Relaxed structures: ScRh6Ga5

One point defect at a time was put into ScRh6Ga5: Rh vacancy (next to 6 Ga, 6 Rh and 2 Sc); Rh vacancy (next to 7 Ga, 6 Rh and 1 Sc); Sc-on-Rh antisite (next to 7 Ga, 6 Rh and 1 Sc). The perfect cell has 36 atoms. Its lattice was held, and the atoms relaxed.

ScRh6Ga5 (C2/m), relaxed in r2SCAN:
{"group": "C2/m", "cell": {"a": 4.284, "b": 12.831, "c": 6.082, "beta": 90.0}, "sites": [["Ga", "2c", 0, 0, 0.5], ["Ga", "4g", 0, 0.336, 0], ["Ga", "4h", 0, 0.3346, 0.5], ["Rh", "4i", 0.0003, 0.5, 0.2619], ["Rh", "8j", 0.0001, 0.1709, 0.7459], ["Sc", "2a", 0, 0, 0]]}

ScRh6Ga5 (C2/m), relaxed in PBEsol:
{"group": "C2/m", "cell": {"a": 4.266, "b": 12.78, "c": 6.06, "beta": 90.0}, "sites": [["Ga", "2c", 0, 0, 0.5], ["Ga", "4g", 0, 0.3365, 0], ["Ga", "4h", 0, 0.3346, 0.5], ["Rh", "4i", 0.0003, 0.5, 0.7381], ["Rh", "8j", 0, 0.1709, 0.2538], ["Sc", "2a", 0, 0, 0]]}

A neutral Rh vacancy (next to 6 Ga, 6 Rh and 2 Sc) in ScRh6Ga5 (C2/m), 36-atom cell, relaxed in r2SCAN:
35
Lattice="-4.2835 0 6.0822 6.4253 -6.4153 0 6.4253 6.4153 0" pbc="T T T"
Ga 2.145 -2.088 0.019
Ga 6.414 -2.094 0.006
Sc 0.104 0 0.031
Sc 8.561 0 0.008
Ga 2.145 2.088 0.019
Ga 6.414 2.094 0.006
Sc 4.183 0 0.065
Rh 6.428 -4.218 1.547
Rh 6.428 4.218 1.547
Rh 4.281 -2.196 1.554
Rh 8.565 -2.196 1.56
Rh 6.4 0 1.631
Rh 10.737 0 1.557
Rh 4.281 2.196 1.554
Rh 8.565 2.196 1.56
Ga 4.291 -4.296 3.032
Ga 2.137 -1.996 2.959
Ga 0.09 0 2.994
Ga 4.191 0 3.027
Ga 8.572 0 3.039
Ga 2.137 1.996 2.959
Ga 4.291 4.296 3.032
Ga 6.425 -2.123 3.057
Ga 6.425 2.123 3.057
Rh -2.123 0 4.438
Rh 2.158 -4.208 4.535
Rh -0.006 -2.193 4.543
Rh 4.274 -2.186 4.529
Rh 6.441 0 4.512
Rh -0.006 2.193 4.543
Rh 4.274 2.186 4.529
Rh 2.158 4.208 4.535
Rh 2.107 0 4.552
Ga 6.432 -2.1 6.073
Ga 6.432 2.1 6.073

A neutral Rh vacancy (next to 6 Ga, 6 Rh and 2 Sc) in ScRh6Ga5 (C2/m), 36-atom cell, relaxed in PBEsol:
35
Lattice="-4.2663 0 6.0604 6.3995 -6.3901 0 6.3995 6.3901 0" pbc="T T T"
Ga 2.136 -2.069 0.021
Ga 6.39 -2.081 0.006
Sc 0.102 0 0.03
Sc 8.527 0 0.009
Ga 2.136 2.069 0.021
Ga 6.39 2.081 0.006
Sc 4.166 0 0.067
Rh 6.399 -4.2 1.539
Rh 4.266 -2.189 1.547
Rh 4.266 2.189 1.547
Rh 6.399 4.2 1.539
Rh 8.531 -2.191 1.552
Rh 6.373 0 1.625
Rh 10.695 0 1.552
Rh 8.531 2.191 1.552
Ga 2.128 -1.99 2.95
Ga 2.128 1.99 2.95
Ga 4.273 -4.278 3.022
Ga 6.4 -2.116 3.047
Ga 0.092 0 2.978
Ga 4.173 0 3.015
Ga 8.538 0 3.026
Ga 6.4 2.116 3.047
Ga 4.273 4.278 3.022
Rh -2.113 0 4.419
Rh 2.149 -4.191 4.519
Rh -0.005 -2.182 4.528
Rh 4.257 -2.179 4.514
Rh 2.098 0 4.539
Rh 6.415 0 4.496
Rh -0.005 2.182 4.528
Rh 4.257 2.179 4.514
Rh 2.149 4.191 4.519
Ga 6.404 -2.087 6.051
Ga 6.404 2.087 6.051

A neutral Rh vacancy (next to 7 Ga, 6 Rh and 1 Sc) in ScRh6Ga5 (C2/m), 36-atom cell, relaxed in r2SCAN:
35
Lattice="-4.2835 0 6.0822 6.4253 -6.4153 0 6.4253 6.4153 0" pbc="T T T"
Ga 6.424 -2.093 0.017
Sc 0.007 0 0.004
Sc 8.567 0.077 0.045
Ga 2.143 2.104 0.012
Ga 6.46 2.116 0.009
Ga 10.669 2.127 0.041
Ga 8.572 4.225 0.027
Rh 4.285 2.189 1.508
Rh 6.42 4.218 1.541
Rh 6.42 -4.238 1.593
Rh 4.293 -2.19 1.567
Rh 8.564 -2.172 1.561
Rh 2.145 -0.032 1.594
Rh 6.421 -0.001 1.597
Rh 10.705 -0.002 1.592
Ga 4.179 -4.292 2.998
Ga 2.14 -2.241 2.967
Ga 0.003 -0.013 3.047
Ga 4.285 -0.006 3.04
Ga 8.562 0.083 3.03
Ga 2.146 2.116 3.033
Ga 6.533 2.12 2.973
Ga 4.291 4.291 3.028
Ga 6.419 -2.113 3.058
Rh -0.003 -2.205 4.525
Rh -2.15 0 4.481
Rh 2.147 -0.007 4.491
Rh 6.429 0.028 4.501
Rh -0.007 2.189 4.532
Rh 4.294 2.185 4.483
Rh 2.148 4.227 4.527
Rh 2.144 -4.191 4.61
Rh 4.281 -2.175 4.558
Ga 6.421 -2.093 6.071
Sc -0.008 -0.009 6.069

A neutral Rh vacancy (next to 7 Ga, 6 Rh and 1 Sc) in ScRh6Ga5 (C2/m), 36-atom cell, relaxed in PBEsol:
35
Lattice="-4.2663 0 6.0604 6.3995 -6.3901 0 6.3995 6.3901 0" pbc="T T T"
Ga 6.398 -2.08 0.016
Sc 0.006 0.001 0.003
Sc 8.533 0.076 0.045
Ga 2.134 2.09 0.012
Ga 6.439 2.102 0.01
Ga 10.62 2.114 0.044
Ga 8.539 4.214 0.028
Rh 4.27 2.181 1.502
Rh 6.392 4.204 1.533
Rh 6.392 -4.221 1.586
Rh 4.277 -2.179 1.559
Rh 8.53 -2.163 1.553
Rh 2.136 -0.033 1.589
Rh 6.393 -0.003 1.59
Rh 10.665 -0.004 1.587
Ga 4.161 -4.274 2.989
Ga 2.131 -2.233 2.956
Ga 6.394 -2.106 3.048
Ga 0.004 -0.013 3.037
Ga 4.267 -0.005 3.029
Ga 8.528 0.084 3.017
Ga 2.137 2.108 3.022
Ga 6.509 2.113 2.961
Ga 4.273 4.273 3.018
Rh -0.002 -2.198 4.51
Rh 4.262 -2.168 4.543
Rh -2.141 0 4.465
Rh 2.14 -0.008 4.475
Rh 6.403 0.03 4.484
Rh -0.006 2.18 4.517
Rh 4.278 2.177 4.466
Rh 2.141 4.21 4.513
Rh 2.133 -4.175 4.598
Ga 6.395 -2.08 6.049
Sc -0.007 -0.009 6.046

A neutral Sc-on-Rh antisite (next to 7 Ga, 6 Rh and 1 Sc) in ScRh6Ga5 (C2/m), 36-atom cell, relaxed in r2SCAN:
36
Lattice="-4.2835 0 6.0822 6.4253 -6.4153 0 6.4253 6.4153 0" pbc="T T T"
Ga 6.397 -2.112 0.02
Sc 4.287 -0.003 0.014
Sc 12.846 0 0.002
Ga 4.314 4.313 0.022
Rh 6.439 -4.227 1.549
Rh 8.567 -2.221 1.526
Rh 4.271 2.199 1.538
Rh 4.231 -2.223 1.56
Rh 2.141 0.022 1.588
Rh 6.447 0.021 1.593
Rh 10.689 0.027 1.575
Sc 8.569 2.226 1.57
Rh 6.485 4.188 1.56
Ga 6.417 -2.12 3.014
Ga -0.006 -0.014 3.024
Ga 4.287 0 3.021
Ga 2.149 2.123 3.037
Ga 4.296 4.301 3.017
Ga 4.392 -4.294 3.088
Ga 2.14 -2.016 3.13
Ga 8.569 -0.094 3.064
Ga 6.305 2.11 3.12
Rh 2.158 -4.214 4.478
Rh -0.014 -2.184 4.547
Rh 4.297 -2.198 4.544
Rh -2.135 0.017 4.473
Rh 2.132 0.03 4.502
Rh 6.426 -0.042 4.48
Rh 2.14 4.215 4.528
Rh 0.014 2.199 4.553
Rh 4.25 2.19 4.593
Ga -2.146 -2 6.006
Sc 4.282 -0.082 6.034
Ga 6.51 2.085 6.016
Ga -2.153 2.1 6.073
Ga 2.072 2.094 6.06

A neutral Sc-on-Rh antisite (next to 7 Ga, 6 Rh and 1 Sc) in ScRh6Ga5 (C2/m), 36-atom cell, relaxed in PBEsol:
36
Lattice="-4.2663 0 6.0604 6.3995 -6.3901 0 6.3995 6.3901 0" pbc="T T T"
Ga 6.373 -2.097 0.018
Sc 4.27 -0.002 0.014
Sc 12.795 0 0.003
Ga 4.296 4.301 0.021
Rh 6.412 -4.209 1.541
Rh 8.533 -2.211 1.52
Rh 4.254 2.19 1.531
Rh 4.215 -2.215 1.552
Rh 2.132 0.021 1.583
Rh 6.419 0.018 1.588
Rh 10.648 0.025 1.57
Sc 8.535 2.217 1.559
Rh 6.458 4.172 1.554
Ga 6.392 -2.114 3.005
Ga -0.006 -0.012 3.014
Ga 4.27 0 3.012
Ga 2.14 2.117 3.027
Ga 4.277 4.282 3.009
Ga 4.366 -4.276 3.073
Ga 2.132 -2.017 3.113
Ga 8.535 -0.085 3.052
Ga 6.289 2.103 3.104
Rh 2.149 -4.199 4.467
Rh -0.013 -2.177 4.531
Rh 4.28 -2.188 4.53
Rh -2.126 0.016 4.457
Rh 2.123 0.029 4.486
Rh 6.4 -0.041 4.464
Rh 0.013 2.191 4.537
Rh 2.132 4.198 4.514
Rh 4.235 2.183 4.575
Ga -2.138 -1.992 5.991
Sc 4.264 -0.078 6.014
Ga 2.068 2.08 6.041
Ga 6.479 2.072 5.999
Ga -2.144 2.086 6.052
